Cubic ZnAu2Sn from first principles

ZnAu2Sn was modelled from MgAu2Sn (Fm-3m) by replacing Mg by Zn.

The geometry is from r2SCAN (our DFT code, 500 eV cutoff) under symmetry constraints. Values from the hybrid HSE06 (our DFT code) follow a separate relaxation.

Computing times, on virtual CPUs of a shared AMD EPYC server
Method | k-points | One run
r2SCAN (our DFT code) | 9×9×9 | 24 s on 1 CPU
r2SCAN+rVV10 (our DFT code) | 9×9×9 | 14 s on 1 CPU
mBEEF (VASP) | 9×9×9 | not given
HSE06 (our DFT code) | 7×7×7 | 34 s on 2 CPUs
HISS+SOC (our DFT code) | 7×7×7 | 59 s on 8 CPUs
One run is the wall time to compute the 4-atom cell from scratch, at fixed geometry with those k-points, plus any analysis of its bands, orbitals and charges, which differs between methods.

A machine-learned potential finds that this structure, once disturbed, distorts and gains at least 132 meV per atom. The plasma energy is the unscreened one, from the bands' slopes on the Fermi surface, which was sampled on a fine grid of its own, and not on the k-mesh. It is not the plasmon's energy, which is shifted by transitions between bands. Among metals that have been measured, Drude fits to optical data mostly come within 10% of such values for simple and noble metals. They are up to about 40% lower for transition metals and their compounds, and lower still for strongly correlated ones. Spin-orbit coupling can matter with Au: in tests on metals with 5d elements, it lowered the plasma energy by 5% typically and 17% at most. The product ρλ of resistivity and mean free path follows from the Fermi surface alone, which was sampled on a fine grid of its own, and not on the k-mesh. It assumes one mean free path λ for all electrons, and gives neither ρ nor λ by itself. The smaller it is, the less resistivity a thin film's or wire's surfaces add. As a guide to real films it is rough: among metals that have been measured, fits to resistivity against thickness match it for some, and are larger for most, at times tenfold. Spin-orbit coupling can matter with Au: in tests on W and Pt, it raised ρλ by 10 to 25%. HSE06 tends to make a metal's bands too wide and its moments too large, so a GGA is often nearer to measurement.

The crystal is cubic (Fm-3m). Its primitive cell in extended XYZ format, in Å:
4
Lattice="0 3.3573 3.3573 3.3573 0 3.3573 3.3573 3.3573 0" pbc="T T T"
Zn 0 0 0
Sn 3.357 3.357 3.357
Au 1.679 1.679 1.679
Au 5.036 5.036 5.036

Formation energy (eV/atom): r2SCAN gives 0.039, HSE06 gives 0.005
Volume per atom (Å³): r2SCAN gives 18.92, HSE06 gives 19.02
Drude plasma energy (mean over directions), in eV: r2SCAN gives 8.68
Resistivity times mean free path, ρλ (mean over directions), in 10⁻¹⁶ Ω m²: r2SCAN gives 8.06

It has no band gap in r2SCAN. It has none in HSE06 or HISS+SOC either. Local-orbital optB88-vdW in the program CP2K has no result, as it failed a test of convergence.

At 0 K, PBEsol in our DFT code finds it unstable against strain, though local-orbital vdW-DF-cx in the program SIESTA finds no imaginary vibration at the zone centre. In r2SCAN it is unstable against its elements.